AgCu9 (C2/m)

The starting structure is a calculated one from the Open Quantum Materials Database.

Our DFT code relaxed the cell in r2SCAN, with our DFT code's soft PAW datasets, plane waves to 500 eV, Gaussian smearing of 0.1 eV. A copy was also relaxed with PBEsol (our DFT code) and the machine-learned potential PET-MAD-S 1.6.

Computing times, on virtual CPUs of a shared AMD EPYC server
Method | k-points | One run
r2SCAN (our DFT code) | 10×10×4 | 2.3 min on 1 CPU
r2SCAN (VASP) | 10×10×4 | not given
PBEsol (our DFT code) | 10×10×4 | 91 s on 1 CPU
r2SCAN+D4 (our DFT code) | 10×10×4 | 77 s on 1 CPU
HSE06 (our DFT code) | 10×10×4 | 55 s on 12 CPUs
PET-MAD-S 1.6 | n/a | under 1 s on 1 CPU
One run is the wall time to compute the 10-atom cell from scratch, at fixed geometry with those k-points, plus any analysis of its bands, orbitals and charges, which differs between methods.

The density of states is a broadened average over interpolated bands, and can be 20% or more from the value at the Fermi level itself.

The crystal is monoclinic, C2/m (No. 12), with a = 8.130 Å, b = 3.641 Å, c = 8.137 Å, β = 90.3°. Its sites are Cu 2a (0, 0, 0), 4i (0.107, 0, 0.711), 4i (0.199, 0, 0.389), 4i (0.298, 0, 0.097), 4i (0.597, 0, 0.190); Ag 2d (0, 1/2, 1/2).

Property | r2SCAN | PBEsol | PET-MAD-S 1.6
Formation energy (eV/atom) | 0.045 | 0.038 | 0.041
Volume per atom (Å³) | 12.04 | 11.88 | 12.09
Bulk modulus (GPa) | n/a | 161 | 128
Density of states at E_F (states/eV per atom) | 0.29 | 0.30 | n/a
Shear modulus (GPa) | n/a | 55 | 46
Debye temperature from elasticity (K) | n/a | 352 | 324
Highest phonon at Γ (cm⁻¹) | n/a | 249 | 235

It has no band gap in r2SCAN. It has none in HSE06 either.

At 0 K, PBEsol finds no imaginary vibration at the zone centre. In r2SCAN it is unstable against its elements.